Relaxed structures: Hf3TaC4

In Hf3TaC4, every Ta atom was replaced by Ti, Nb or Mo. Each began in the structure of Hf3TaC4, and the atoms and the lattice relaxed within its symmetry.

Hf3TaC4 (Cmmm), relaxed in PBEsol (our DFT code):
{"group": "Cmmm", "cell": {"a": 6.456, "b": 9.111, "c": 3.223}, "sites": [["C", "4h", 0.2432, 0.5, 0.5], ["C", "4i", 0, 0.2538, 0], ["Hf", "2a", 0, 0, 0], ["Hf", "4f", 0.25, 0.25, 0.5], ["Ta", "2b", 0, 0.5, 0]]}

Hf3TaC4 (Cmmm), relaxed in SOGGA (VASP):
{"group": "Cmmm", "cell": {"a": 6.442, "b": 9.091, "c": 3.216}, "sites": [["C", "4h", 0.2435, 0.5, 0.5], ["C", "4i", 0, 0.2536, 0], ["Hf", "2a", 0, 0, 0], ["Hf", "4f", 0.25, 0.25, 0.5], ["Ta", "2b", 0, 0.5, 0]]}

Hf3TaC4 (Cmmm), relaxed in LDA (VASP):
{"group": "Cmmm", "cell": {"a": 6.419, "b": 9.061, "c": 3.206}, "sites": [["C", "4h", 0.2436, 0.5, 0.5], ["C", "4i", 0, 0.2535, 0], ["Hf", "2a", 0, 0, 0], ["Hf", "4f", 0.25, 0.25, 0.5], ["Ta", "2b", 0, 0.5, 0]]}

Hf3TaC4 (Cmmm), relaxed in r2SCAN+rVV10 (VASP):
{"group": "Cmmm", "cell": {"a": 6.484, "b": 9.149, "c": 3.237}, "sites": [["C", "4h", 0.2436, 0.5, 0.5], ["C", "4i", 0, 0.2536, 0], ["Hf", "2a", 0, 0, 0], ["Hf", "4f", 0.25, 0.25, 0.5], ["Ta", "2b", 0, 0.5, 0]]}

Hf3TaC4 (Cmmm), relaxed in HSE06 (our DFT code):
{"group": "Cmmm", "cell": {"a": 6.496, "b": 9.161, "c": 3.241}, "sites": [["C", "4h", 0.2426, 0.5, 0.5], ["C", "4i", 0, 0.2542, 0], ["Hf", "2a", 0, 0, 0], ["Hf", "4f", 0.25, 0.25, 0.5], ["Ta", "2b", 0, 0.5, 0]]}

Hf3TaC4 (Cmmm), relaxed in optB88-vdW (CP2K):
{"group": "Cmmm", "cell": {"a": 6.481, "b": 9.147, "c": 3.236}, "sites": [["C", "4h", 0.2434, 0.5, 0.5], ["C", "4i", 0, 0.2537, 0], ["Hf", "2a", 0, 0, 0], ["Hf", "4f", 0.25, 0.25, 0.5], ["Ta", "2b", 0, 0.5, 0]]}

Hf3TiC4 (Cmmm), relaxed in r2SCAN (our DFT code):
{"group": "Cmmm", "cell": {"a": 6.462, "b": 9.136, "c": 3.236}, "sites": [["C", "4h", 0.2429, 0.5, 0.5], ["C", "4i", 0, 0.2535, 0], ["Hf", "2a", 0, 0, 0], ["Hf", "4f", 0.25, 0.25, 0.5], ["Ti", "2b", 0, 0.5, 0]]}

Hf3TiC4 (Cmmm), relaxed in SOGGA (VASP):
{"group": "Cmmm", "cell": {"a": 6.4, "b": 9.049, "c": 3.205}, "sites": [["C", "4h", 0.2422, 0.5, 0.5], ["C", "4i", 0, 0.2539, 0], ["Hf", "2a", 0, 0, 0], ["Hf", "4f", 0.25, 0.25, 0.5], ["Ti", "2b", 0, 0.5, 0]]}

Hf3TiC4 (Cmmm), relaxed in LDA (VASP):
{"group": "Cmmm", "cell": {"a": 6.374, "b": 9.013, "c": 3.193}, "sites": [["C", "4h", 0.2422, 0.5, 0.5], ["C", "4i", 0, 0.254, 0], ["Hf", "2a", 0, 0, 0], ["Hf", "4f", 0.25, 0.25, 0.5], ["Ti", "2b", 0, 0.5, 0]]}

Hf3TiC4 (Cmmm), relaxed in r2SCAN+rVV10 (VASP):
{"group": "Cmmm", "cell": {"a": 6.448, "b": 9.116, "c": 3.228}, "sites": [["C", "4h", 0.2431, 0.5, 0.5], ["C", "4i", 0, 0.2534, 0], ["Hf", "2a", 0, 0, 0], ["Hf", "4f", 0.25, 0.25, 0.5], ["Ti", "2b", 0, 0.5, 0]]}

Hf3TiC4 (Cmmm), relaxed in HSE06 (our DFT code):
{"group": "Cmmm", "cell": {"a": 6.454, "b": 9.129, "c": 3.232}, "sites": [["C", "4h", 0.2418, 0.5, 0.5], ["C", "4i", 0, 0.2541, 0], ["Hf", "2a", 0, 0, 0], ["Hf", "4f", 0.25, 0.25, 0.5], ["Ti", "2b", 0, 0.5, 0]]}

Hf3NbC4 (Cmmm), relaxed in SOGGA (VASP):
{"group": "Cmmm", "cell": {"a": 6.444, "b": 9.096, "c": 3.218}, "sites": [["C", "4h", 0.2445, 0.5, 0.5], ["C", "4i", 0, 0.253, 0], ["Hf", "2a", 0, 0, 0], ["Hf", "4f", 0.25, 0.25, 0.5], ["Nb", "2b", 0, 0.5, 0]]}

Hf3NbC4 (Cmmm), relaxed in LDA (VASP):
{"group": "Cmmm", "cell": {"a": 6.422, "b": 9.067, "c": 3.208}, "sites": [["C", "4h", 0.2448, 0.5, 0.5], ["C", "4i", 0, 0.2529, 0], ["Hf", "2a", 0, 0, 0], ["Hf", "4f", 0.25, 0.25, 0.5], ["Nb", "2b", 0, 0.5, 0]]}

Hf3NbC4 (Cmmm), relaxed in r2SCAN+rVV10 (VASP):
{"group": "Cmmm", "cell": {"a": 6.489, "b": 9.159, "c": 3.241}, "sites": [["C", "4h", 0.2451, 0.5, 0.5], ["C", "4i", 0, 0.2528, 0], ["Hf", "2a", 0, 0, 0], ["Hf", "4f", 0.25, 0.25, 0.5], ["Nb", "2b", 0, 0.5, 0]]}

Hf3NbC4 (Cmmm), relaxed in optB88-vdW (CP2K):
{"group": "Cmmm", "cell": {"a": 6.49, "b": 9.161, "c": 3.242}, "sites": [["C", "4h", 0.2458, 0.5, 0.5], ["C", "4i", 0, 0.2523, 0], ["Hf", "2a", 0, 0, 0], ["Hf", "4f", 0.25, 0.25, 0.5], ["Nb", "2b", 0, 0.5, 0]]}

Hf3MoC4 (Cmmm), relaxed in PBEsol (our DFT code):
{"group": "Cmmm", "cell": {"a": 6.42, "b": 9.041, "c": 3.195}, "sites": [["C", "4h", 0.2413, 0.5, 0.5], ["C", "4i", 0, 0.2542, 0], ["Hf", "2a", 0, 0, 0], ["Hf", "4f", 0.25, 0.25, 0.5], ["Mo", "2b", 0, 0.5, 0]]}

Hf3MoC4 (Cmmm), relaxed in SOGGA (VASP):
{"group": "Cmmm", "cell": {"a": 6.405, "b": 9.019, "c": 3.187}, "sites": [["C", "4h", 0.2413, 0.5, 0.5], ["C", "4i", 0, 0.2543, 0], ["Hf", "2a", 0, 0, 0], ["Hf", "4f", 0.25, 0.25, 0.5], ["Mo", "2b", 0, 0.5, 0]]}

Hf3MoC4 (Cmmm), relaxed in LDA (VASP):
{"group": "Cmmm", "cell": {"a": 6.385, "b": 8.991, "c": 3.177}, "sites": [["C", "4h", 0.2415, 0.5, 0.5], ["C", "4i", 0, 0.2542, 0], ["Hf", "2a", 0, 0, 0], ["Hf", "4f", 0.25, 0.25, 0.5], ["Mo", "2b", 0, 0.5, 0]]}

Hf3MoC4 (Cmmm), relaxed in r2SCAN+rVV10 (VASP):
{"group": "Cmmm", "cell": {"a": 6.451, "b": 9.082, "c": 3.211}, "sites": [["C", "4h", 0.2424, 0.5, 0.5], ["C", "4i", 0, 0.2535, 0], ["Hf", "2a", 0, 0, 0], ["Hf", "4f", 0.25, 0.25, 0.5], ["Mo", "2b", 0, 0.5, 0]]}

Hf3MoC4 (Cmmm), relaxed in HSE06 (our DFT code):
{"group": "Cmmm", "cell": {"a": 6.452, "b": 9.084, "c": 3.209}, "sites": [["C", "4h", 0.24, 0.5, 0.5], ["C", "4i", 0, 0.2541, 0], ["Hf", "2a", 0, 0, 0], ["Hf", "4f", 0.25, 0.25, 0.5], ["Mo", "2b", 0, 0.5, 0]]}
